Relaxed structures: Pb4Te3S

In Pb4Te3S, every Pb atom was replaced by Ga or Hg. Each began in the structure of Pb4Te3S, and the atoms and the lattice relaxed within its symmetry.

Hg4Te3S (Cmmm), held on the lattice of Pb4Te3S, relaxed in PBE (VASP):
{"group": "Cmmm", "cell": {"a": 7.812, "b": 11.772, "c": 10.885}, "sites": [["Hg", "4g", 0.241, 0, 0], ["Hg", "4h", 0.234, 0.5, 0.5], ["Hg", "8m", 0.25, 0.25, 0.2934], ["S", "4j", 0, 0.3335, 0.5], ["Te", "4i", 0, 0.186, 0], ["Te", "4k", 0, 0, 0.3111], ["Te", "4l", 0, 0.5, 0.1879]]}
